Crystal record: YLu3Ag2O4 (Amm2)

This crystal was built from Y2AuO2 (I4/mmm) by replacing Au by Ag, then replacing 75% of the Y by Lu in an ordered pattern.

How was it computed?
Structure relaxed by r2SCAN in our DFT code. Relaxed separately: PBEsol (our DFT code) and the machine-learned potential MACE-MPA-0.

Computing times, on virtual CPUs of a shared AMD EPYC server
Method | k-points | One run
r2SCAN (our DFT code) | 7×6×7 | 2.4 min on 1 CPU
PBEsol (our DFT code) | 7×6×7 | 75 s on 1 CPU
r2SCAN (our DFT code, second run) | 7×6×7 | 90 s on 1 CPU
r2SCAN-L (VASP) | 7×6×7 | not given
MACE-MPA-0 | n/a | under 1 s on 1 CPU
One run is the wall time to compute the 10-atom cell from scratch, at fixed geometry with those k-points, plus any analysis of its bands, orbitals and charges, which differs between methods.

The density of states is a broadened average over interpolated bands, and can be 20% or more from the value at the Fermi level itself.

What does the calculation predict?
Property | r2SCAN | PBEsol | MACE-MPA-0
Formation energy (eV/atom) | −2.627 | −2.453 | −2.530
Volume per atom (Å³) | 17.21 | 16.81 | 17.81
Bulk modulus (GPa) | n/a | 90 | n/a
Density of states within 0.4 eV of E_F (states/eV per atom) | 0.17 | 0.19 | n/a
Shear modulus (GPa) | n/a | 39 | n/a
Debye temperature from elasticity (K) | n/a | 273 | n/a

It has no band gap in r2SCAN.

What is known of its stability?
At 0 K, r2SCAN finds no imaginary vibration at the zone centre, though MACE-MPA-0 finds a vibration that is very soft or unstable.

Where are the atoms?
data_YLu3Ag2O4
_symmetry_space_group_name_H-M 'Amm2'
_symmetry_Int_Tables_number 38
_cell_length_a 5.432
_cell_length_b 5.432
_cell_length_c 11.662
_cell_angle_alpha 90
_cell_angle_beta 90
_cell_angle_gamma 90
loop_
_atom_site_label
_atom_site_fract_x
_atom_site_fract_y
_atom_site_fract_z
O1 0.2481 0.2515 0.2513
Lu1 0.5 0 0.84
Lu2 0 0 0.3416
Lu3 0 0 0.6604
Y1 0.5 0 0.1566
Ag1 0 0 0.9981
Ag2 0.5 0 0.498